Relaxed structures: CdPbO2

Films of CdPbO2 with (010) faces were cut to different thicknesses. Each has the bulk's composition, and bare surfaces. Indices refer to the conventional cell of the ordered crystal (P21/m). The in-plane lattice was held at the bulk's, and all atoms relaxed.

CdPbO2 (P21/m), relaxed in PBEsol (GPAW):
{"group": "P2_1/m", "cell": {"a": 5.197, "b": 3.956, "c": 7.387, "beta": 99.8}, "sites": [["Cd", "2e", 0.4413, 0.75, 0.3356], ["O", "2e", 0.0991, 0.75, 0.1216], ["O", "2e", 0.2834, 0.25, 0.4055], ["Pb", "2e", 0.0905, 0.75, 0.8046]]}

The (010) surface of CdPbO2 (P21/m), 4.0 Å film, relaxed in PBEsol (GPAW):
8
Lattice="7.3822 -0.1961 0 -0.7463 5.1446 0 0 0 15.0037" pbc="T T F"
Cd 4.408 2.868 6.36
O 5.616 4.447 6.482
O 3.591 1.094 6.846
Pb 1.175 4.652 6.858
Pb 5.461 0.296 8.145
O 3.045 3.855 8.158
O 1.02 0.502 8.522
Cd 2.228 2.08 8.643

The (010) surface of CdPbO2 (P21/m), 6.0 Å film, relaxed in PBEsol (GPAW):
12
Lattice="7.3822 -0.1961 0 -0.7463 5.1446 0 0 0 17.0074" pbc="T T F"
O 2.804 1.621 6.431
Cd 4.487 2.671 6.514
Pb 1.176 4.702 6.676
O 5.935 3.961 6.847
Pb 6.093 0.145 8.504
O 0.939 0.52 8.504
Cd 2.199 2.215 8.504
O 2.57 4.278 8.504
O 5.935 3.961 10.16
Pb 1.176 4.702 10.331
Cd 4.487 2.671 10.494
O 2.804 1.621 10.576

The (010) surface of CdPbO2 (P21/m), 8.0 Å film, relaxed in PBEsol (GPAW):
16
Lattice="7.3822 -0.1961 0 -0.7463 5.1446 0 0 0 19.011" pbc="T T F"
O 3.342 0.933 6.662
Cd 4.446 2.686 6.675
Pb 1.284 4.211 6.807
O 6.039 3.91 6.897
Pb 6.481 0.491 8.154
O 2.877 3.458 8.243
O 1.187 0.124 8.699
Cd 3.075 1.209 8.792
Cd 3.561 3.74 10.219
O 5.449 4.824 10.312
O 3.759 1.49 10.768
Pb 0.155 4.458 10.857
O 0.597 1.038 12.114
Pb 5.352 0.738 12.204
Cd 2.19 2.262 12.336
O 3.294 4.015 12.349
